Computed properties of Mg2CdHgZn4Te8 (Amm2)

Mg2CdHgZn4Te8 was modelled from MgCdZn2Te4 (I-42m) by replacing 50% of the Cd by Hg in an ordered pattern.

How was it computed?
We optimised the atoms and lattice with plane-wave HSE06 in VASP, keeping the symmetry. For comparison we relaxed it with r2SCAN (VASP).

Computing times, on virtual CPUs of a shared AMD EPYC server
Method | k-points | One run
HSE06 (VASP) | 2×2×2 | 5.5 min on 12 CPUs
r2SCAN (VASP) | 4×4×3 | 3.1 min on 16 CPUs
MS2 (VASP) | 4×4×3 | 6.7 min on 8 CPUs
B1WC (VASP) | 2×2×2 | 2.7 min on 16 CPUs
One run is the wall time to compute the 16-atom cell from scratch, at fixed geometry with those k-points, plus any analysis of its bands, orbitals and charges, which differs between methods. Semilocal runs correct the energies, forces and stresses of HSE06 (VASP) for a coarse k-mesh, and a single run's time leaves them out.

Spin-orbit coupling is left out of the properties listed below, though the crystal holds Hg and Te. The HSE06 k-mesh is coarse, which can put its gap about 0.05 eV off.

Where are the atoms?
{"space_group": "Amm2 (No. 38)", "abc_angstrom": [8.909, 8.907, 12.769], "angles": [90, 90, 90], "sites": [["Mg", "2a", 0, 0, 0.9994], ["Mg", "2b", 0.5, 0, 0.5006], ["Zn", "8f", 0.2498, 0.2501, 0.25], ["Hg", "2a", 0, 0, 0.5001], ["Cd", "2b", 0.5, 0, 0.9998], ["Te", "4d", 0, 0.2461, 0.1333], ["Te", "4e", 0.5, 0.253, 0.1334], ["Te", "4c", 0.2537, 0, 0.3667], ["Te", "4c", 0.2468, 0, 0.8666]]}

What is known of its stability?
At 0 K, the machine-learned potential MACE-MPA-0 finds no imaginary vibration in a supercell of 64 atoms.

What does the calculation predict?
Band gap (eV): HSE06 gives 1.93, r2SCAN gives 1.56
Formation energy (eV/atom): HSE06 gives −0.660, r2SCAN gives −0.626
Volume per atom (Å³): HSE06 gives 31.66, r2SCAN gives 31.44

In HSE06 the gap is direct in this ordered cell; the valence edge is mainly Te p; the conduction edge is mainly Te s and Zn s. SG4 in the program VASP disagrees on the formation energy, giving −0.404 eV/atom. WC in the program Quantum ESPRESSO disagrees on the band gap, giving 0.95 eV.